CSiO4 (P63)

This crystal was built from GeSiO4 (P63; itself made from SiO2 by substitution) by replacing Ge by C.

The geometry is from PBEsol (VASP, 520 eV cutoff) under symmetry constraints. Values from the machine-learned potential SevenNet-0 follow a separate relaxation.

Computing times, on virtual CPUs of a shared server
Method | k-points | One run
PBEsol (VASP) | 6×6×3 | 60 s on 1 CPU
SevenNet-0 | n/a | under 1 s on 1 CPU
One run is the wall time to compute the 12-atom cell from scratch, at fixed geometry with those k-points, plus any analysis of its bands, orbitals and charges, which differs between methods.

A machine-learned potential finds that this structure, once disturbed, distorts and gains at least 40 meV per atom. The formation energy's elemental references include diamond-cubic C. In PBEsol, the valence edge lies off the points of symmetry and was only roughly located, which at times puts the hole mass 10% or more off.

The crystal is hexagonal (P63). Its primitive cell in extended XYZ format, in Å:
12
Lattice="0 3.8987 2.2509 0 -3.8987 2.2509 7.9342 0 0" pbc="T T T"
O 0.041 -1.388 0.948
O 4.008 0.127 1.676
O 4.008 2.384 1.522
O 0.041 -0.127 2.826
O 4.008 1.388 3.554
O 5.833 1.3 2.251
O 1.866 -1.3 2.251
O 0.041 -2.384 2.98
Si 7.429 1.3 2.251
Si 3.462 -1.3 2.251
C 4.466 1.3 2.251
C 0.499 -1.3 2.251

Si has 4 O at 1.60 to 1.63 Å; C has 4 O at 1.37 to 1.38 Å.

Property | PBEsol | SevenNet-0
Band gap (eV) | 6.09 | n/a
Formation energy (eV/atom) | −1.873 | −1.824
Volume per atom (Å³) | 11.60 | 11.97
Harmonic-mean electron mass (m_e) | 0.587 | n/a
Harmonic-mean hole mass (m_e) | 1.55 | n/a

In PBEsol the gap is indirect; the valence edge is mainly O p; the conduction edge is mainly O s.

At 0 K, SevenNet-0 finds it unstable, with imaginary vibration at the zone centre (down to 102i cm⁻¹).